Relaxed structures: In2Ge2O7

One point defect at a time was put into In2Ge2O7: O vacancy (4-fold site); In vacancy. The perfect cell has 44 atoms. Its lattice was held, and the atoms relaxed.

In2Ge2O7 (Fd-3m), relaxed in LDA (VASP):
{"group": "Fd-3m", "origin": 2, "cell": {"a": 9.686}, "sites": [["Ge", "16d", 0, 0, 0.5], ["In", "16c", 0, 0, 0], ["O", "8a", 0.125, 0.125, 0.125], ["O", "48f", 0.0796, 0.375, 0.875]]}

A neutral O vacancy (4-fold site) in In2Ge2O7 (Fd-3m), 44-atom cell, relaxed in LDA (VASP):
{"group": "P-4m2", "cell": {"a": 6.849, "c": 9.686}, "sites": [["Ge", "4j", 0, 0.251, 0.3735], ["Ge", "4k", 0.2493, 0.5, 0.1244], ["In", "4j", 0, 0.2517, 0.8732], ["In", "4k", 0.2587, 0.5, 0.6197], ["O", "1a", 0, 0, 0], ["O", "2e", 0, 0, 0.2973], ["O", "2f", 0.5, 0.5, 0.2068], ["O", "2g", 0, 0.5, 0.0433], ["O", "2g", 0, 0.5, 0.4517], ["O", "2g", 0, 0.5, 0.7436], ["O", "4h", 0.2965, 0.2965, 0], ["O", "4i", 0.2057, 0.2057, 0.5], ["O", "8l", 0.2037, 0.2954, 0.2489]]}

A neutral In vacancy in In2Ge2O7 (Fd-3m), 44-atom cell, spin-polarized, relaxed in LDA (VASP):
{"group": "P2/m", "cell": {"a": 6.849, "b": 6.849, "c": 9.686, "beta": 90.0}, "sites": [["Ge", "1a", 0, 0, 0], ["Ge", "1d", 0.5, 0, 0], ["Ge", "1f", 0, 0.5, 0.5], ["Ge", "1h", 0.5, 0.5, 0.5], ["Ge", "4o", 0.2481, 0.2503, 0.2493], ["In", "1b", 0, 0.5, 0], ["In", "1c", 0, 0, 0.5], ["In", "1e", 0.5, 0.5, 0], ["In", "4o", 0.2613, 0.248, 0.7415], ["O", "2m", 0.2341, 0, 0.6291], ["O", "2m", 0.238, 0, 0.3204], ["O", "2m", 0.2508, 0, 0.9235], ["O", "2n", 0.2469, 0.5, 0.1644], ["O", "2n", 0.2504, 0.5, 0.5786], ["O", "2n", 0.2515, 0.5, 0.8703], ["O", "4o", 0.0437, 0.2061, 0.1236], ["O", "4o", 0.0474, 0.3, 0.3741], ["O", "4o", 0.4516, 0.3083, 0.3685], ["O", "4o", 0.4538, 0.2051, 0.1243]]}
